Relaxed structures: Li3Sb

Superlattices of Li3Sb and Li3As were built with (001) interfaces. Each has n planes of Sb and then n of As, and n was varied. Each stands free: its atoms and lattice relaxed, so the two kinds of layer share one in-plane lattice. The two pure crystals are given unstrained, in the same structure.

Li3Sb (Fm-3m), relaxed in WC (ABINIT):
{"group": "Fm-3m", "cell": {"a": 6.516}, "sites": [["Li", "4b", 0, 0, 0.5], ["Li", "8c", 0.25, 0.25, 0.25], ["Sb", "4a", 0, 0, 0]]}

Li6SbAs (P4/mmm), 1 + 1 superlattice, relaxed in PBEsol (GPAW):
{"group": "P4/mmm", "cell": {"a": 4.468, "c": 6.323}, "sites": [["As", "1a", 0, 0, 0], ["Li", "1b", 0, 0, 0.5], ["Li", "1c", 0.5, 0.5, 0], ["Li", "4i", 0, 0.5, 0.2373], ["Sb", "1d", 0.5, 0.5, 0.5]]}

Li6SbAs (P4/mmm), 1 + 1 superlattice, relaxed in WC (ABINIT):
{"group": "P4/mmm", "cell": {"a": 4.465, "c": 6.323}, "sites": [["As", "1a", 0, 0, 0], ["Li", "1b", 0, 0, 0.5], ["Li", "1c", 0.5, 0.5, 0], ["Li", "4i", 0, 0.5, 0.2371], ["Sb", "1d", 0.5, 0.5, 0.5]]}

Li6SbAs (P4/nmm), 2 + 2 superlattice, relaxed in PBEsol (GPAW):
{"group": "P4/nmm", "origin": 2, "cell": {"a": 4.471, "c": 12.635}, "sites": [["As", "2c", 0.25, 0.25, 0.3832], ["Li", "2a", 0.25, 0.75, 0], ["Li", "2b", 0.25, 0.75, 0.5], ["Li", "2c", 0.25, 0.25, 0.137], ["Li", "2c", 0.25, 0.25, 0.6139], ["Li", "4f", 0.25, 0.75, 0.2649], ["Sb", "2c", 0.25, 0.25, 0.8669]]}

Li6SbAs (P4/nmm), 2 + 2 superlattice, relaxed in WC (ABINIT):
{"group": "P4/nmm", "origin": 2, "cell": {"a": 4.469, "c": 12.631}, "sites": [["As", "2c", 0.25, 0.25, 0.3837], ["Li", "2a", 0.25, 0.75, 0], ["Li", "2b", 0.25, 0.75, 0.5], ["Li", "2c", 0.25, 0.25, 0.138], ["Li", "2c", 0.25, 0.25, 0.6132], ["Li", "4f", 0.25, 0.75, 0.2656], ["Sb", "2c", 0.25, 0.25, 0.8664]]}

Li3As (Fm-3m), relaxed in WC (ABINIT):
{"group": "Fm-3m", "cell": {"a": 6.104}, "sites": [["As", "4a", 0, 0, 0], ["Li", "4b", 0, 0, 0.5], ["Li", "8c", 0.25, 0.25, 0.25]]}
